Relaxed structures: CuCr2S4

One point defect at a time was put into CuCr2S4: Cu-on-Cr antisite; Cu vacancy; O interstitial. The perfect cell has 28 atoms. Its lattice was held, and the atoms relaxed.

A neutral Cu-on-Cr antisite in CuCr2S4 (I41/amd), 28-atom cell, spin-polarized, relaxed in PBEsol:
{"group": "P2/m", "cell": {"a": 6.845, "b": 6.845, "c": 9.681, "beta": 90.0}, "sites": [["Cr", "1a", 0, 0, 0], ["Cr", "1f", 0, 0.5, 0.5], ["Cr", "1h", 0.5, 0.5, 0.5], ["Cr", "4o", 0.25, 0.2494, 0.7508], ["Cu", "1d", 0.5, 0, 0], ["Cu", "2m", 0.2529, 0, 0.3739], ["Cu", "2n", 0.2504, 0.5, 0.1228], ["S", "2m", 0.0136, 0, 0.7572], ["S", "2m", 0.4791, 0, 0.7526], ["S", "2n", 0.0143, 0.5, 0.7421], ["S", "2n", 0.4846, 0.5, 0.7428], ["S", "4o", 0.2444, 0.2363, 0.9901], ["S", "4o", 0.2501, 0.2654, 0.5071]]}

A neutral Cu vacancy in CuCr2S4 (I41/amd), 28-atom cell, spin-polarized, relaxed in PBEsol:
{"group": "P-4m2", "cell": {"a": 6.845, "c": 9.681}, "sites": [["Cr", "4j", 0, 0.2528, 0.6309], ["Cr", "4k", 0.2338, 0.5, 0.873], ["Cu", "1c", 0.5, 0.5, 0.5], ["Cu", "2g", 0, 0.5, 0.249], ["S", "4j", 0, 0.2344, 0.3839], ["S", "4j", 0, 0.2554, 0.872], ["S", "4k", 0.2356, 0.5, 0.6319], ["S", "4k", 0.2697, 0.5, 0.1169]]}

A neutral O interstitial in CuCr2S4 (I41/amd), 28-atom cell, spin-polarized, relaxed in PBEsol:
29
Lattice="0 -4.8403 -4.8403 0 -4.8403 4.8403 -9.6807 0 0" pbc="T T T"
Cr -3.645 -3.768 -3.695
S -6.003 -3.724 -3.684
Cr -6.152 -6.08 -3.559
S -3.781 -6.066 -3.557
S -1.3 -3.614 -3.608
Cu -7.248 -2.456 -2.365
S -3.623 -3.399 -1.385
Cr -1.279 -3.593 -1.278
Cr -6.141 -8.471 -1.202
Cr -8.555 -6.07 -1.163
S -6.241 -6.136 -1.242
S -1.189 -5.96 -1.198
S -3.781 -8.46 -1.094
S -8.616 -3.711 -1.14
S -6.132 -1.121 -0.996
Cr -3.763 -1.08 -0.982
Cu -4.924 -4.724 -0.22
Cu -0.052 -0.084 -0.049
S -3.456 -6.275 0.8
Cr -1.136 -6.108 1.123
S -1.193 -3.756 1.076
S -8.518 -6.015 1.176
Cr -8.516 -3.667 1.201
S -6.173 -3.58 1.271
S -8.489 -1.317 1.315
O -4.182 -5.636 2.05
Cu -2.398 -2.517 2.435
S -1.423 -6.093 3.466
S -8.476 -3.578 3.551
